Relaxed structures: VS2

In VS2, one V atom in 8 was replaced by Sb or Bi. All runs used one cell of 24 atoms, in which the atoms and the lattice relaxed.

VS2 (P63mc), relaxed in r2SCAN+rVV10 (VASP):
{"group": "P6_3mc", "cell": {"a": 3.179, "c": 11.832}, "sites": [["S", "2a", 0, 0, 0.0024], ["S", "2b", "1/3", "2/3", 0.2476], ["V", "2b", "1/3", "2/3", 0.625]]}

VS2 (P63mc), relaxed in vdW-DF-C09 (SIESTA):
{"group": "P6_3mc", "cell": {"a": 3.143, "c": 11.464}, "sites": [["S", "2a", 0, 0, 0.0042], ["S", "2b", "1/3", "2/3", 0.7459], ["V", "2b", "1/3", "2/3", 0.3749]]}

Bi substituting for V in VS2 (P63mc), 1 in 8, spin-polarized, relaxed in r2SCAN+rVV10 (VASP):
{"group": "P3m1", "cell": {"a": 6.756, "c": 11.534}, "sites": [["Bi", "1a", 0, 0, 0.622], ["S", "1a", 0, 0, 0.2518], ["S", "1b", "1/3", "2/3", 0.0182], ["S", "1b", "1/3", "2/3", 0.5052], ["S", "1c", "2/3", "1/3", 0.745], ["S", "3d", 0.0014, 0.5007, 0.2407], ["S", "3d", 0.1806, 0.3613, 0.753], ["S", "3d", 0.3377, 0.1688, 0.0032], ["S", "3d", 0.3652, 0.1826, 0.4962], ["V", "1c", "2/3", "1/3", 0.1403], ["V", "3d", 0.0007, 0.5003, 0.6259], ["V", "3d", 0.1521, 0.3041, 0.1203]]}

Bi substituting for V in VS2 (P63mc), 1 in 8, spin-polarized, relaxed in rev-vdW-DF2 (VASP):
{"group": "P3m1", "cell": {"a": 6.711, "c": 11.369}, "sites": [["Bi", "1a", 0, 0, 0.6195], ["S", "1a", 0, 0, 0.255], ["S", "1b", "1/3", "2/3", 0.0138], ["S", "1b", "1/3", "2/3", 0.503], ["S", "1c", "2/3", "1/3", 0.7491], ["S", "3d", 0.0016, 0.5008, 0.2428], ["S", "3d", 0.1837, 0.3675, 0.7558], ["S", "3d", 0.3373, 0.1687, 0.9995], ["S", "3d", 0.3739, 0.1869, 0.4945], ["V", "1c", "2/3", "1/3", 0.1373], ["V", "3d", 0.0027, 0.5013, 0.6274], ["V", "3d", 0.1524, 0.3047, 0.1207]]}

Bi substituting for V in VS2 (P63mc), 1 in 8, spin-polarized, relaxed in vdW-DF-C09 (SIESTA):
{"group": "P3m1", "cell": {"a": 6.646, "c": 11.142}, "sites": [["Bi", "1a", 0, 0, 0.6206], ["S", "1a", 0, 0, 0.2592], ["S", "1b", "1/3", "2/3", 0.0082], ["S", "1b", "1/3", "2/3", 0.4992], ["S", "1c", "2/3", "1/3", 0.7525], ["S", "3d", 0.0015, 0.5007, 0.247], ["S", "3d", 0.1846, 0.3691, 0.7608], ["S", "3d", 0.3362, 0.1681, 0.9956], ["S", "3d", 0.375, 0.1875, 0.4896], ["V", "1c", "2/3", "1/3", 0.1322], ["V", "3d", 0.0028, 0.5014, 0.6273], ["V", "3d", 0.1543, 0.3086, 0.1224]]}
